Relaxed structures: Ag5Ti2F13

Biaxial strain was applied to Ag5Ti2F13 in the (001) plane. Positive strain is tensile. Indices refer to the conventional cell of the ordered crystal (C2/m). The atoms and the rest of the lattice relaxed, so that the only stress is the imposed one.

Ag5Ti2F13 (C2/m), +0.5% biaxial strain in the (001) plane, relaxed in PBEsol (Quantum ESPRESSO):
{"group": "C2/m", "cell": {"a": 11.29, "b": 5.762, "c": 8.314, "beta": 95.38}, "sites": [["Ag", "2d", 0, 0.5, 0.5], ["Ag", "4i", 0.1241, 0.5, 0.9438], ["Ag", "4i", 0.2258, 0, 0.6583], ["F", "2a", 0, 0, 0], ["F", "8j", 0.0529, 0.2191, 0.7551], ["F", "8j", 0.131, 0.202, 0.4149], ["F", "8j", 0.1771, 0.2158, 0.1385], ["Ti", "4i", 0.0751, 0, 0.2349]]}

Ag5Ti2F13 (C2/m), +1% biaxial strain in the (001) plane, relaxed in PBEsol (Quantum ESPRESSO):
{"group": "C2/m", "cell": {"a": 11.346, "b": 5.791, "c": 8.262, "beta": 95.46}, "sites": [["Ag", "2d", 0, 0.5, 0.5], ["Ag", "4i", 0.1243, 0.5, 0.9429], ["Ag", "4i", 0.2267, 0, 0.6599], ["F", "2a", 0, 0, 0], ["F", "8j", 0.0525, 0.2182, 0.7546], ["F", "8j", 0.131, 0.2014, 0.416], ["F", "8j", 0.1765, 0.2148, 0.138], ["Ti", "4i", 0.0749, 0, 0.2355]]}

Ag5Ti2F13 (C2/m), +1.5% biaxial strain in the (001) plane, relaxed in PBEsol (Quantum ESPRESSO):
{"group": "C2/m", "cell": {"a": 11.402, "b": 5.819, "c": 8.209, "beta": 95.58}, "sites": [["Ag", "2d", 0, 0.5, 0.5], ["Ag", "4i", 0.1249, 0.5, 0.9419], ["Ag", "4i", 0.2275, 0, 0.6617], ["F", "2a", 0, 0, 0], ["F", "8j", 0.0521, 0.2174, 0.7541], ["F", "8j", 0.131, 0.2007, 0.4173], ["F", "8j", 0.1759, 0.2138, 0.1376], ["Ti", "4i", 0.0748, 0, 0.2361]]}

Ag5Ti2F13 (C2/m), +1.5% biaxial strain in the (001) plane, other dimensions held, relaxed in PBEsol (Quantum ESPRESSO):
{"group": "C2/m", "cell": {"a": 11.402, "b": 5.819, "c": 8.369, "beta": 95.41}, "sites": [["Ag", "2d", 0, 0.5, 0.5], ["Ag", "4i", 0.1252, 0.5, 0.9432], ["Ag", "4i", 0.2265, 0, 0.6567], ["F", "2a", 0, 0, 0], ["F", "8j", 0.0531, 0.217, 0.7564], ["F", "8j", 0.1296, 0.2008, 0.4137], ["F", "8j", 0.1748, 0.2151, 0.1386], ["Ti", "4i", 0.0739, 0, 0.2341]]}
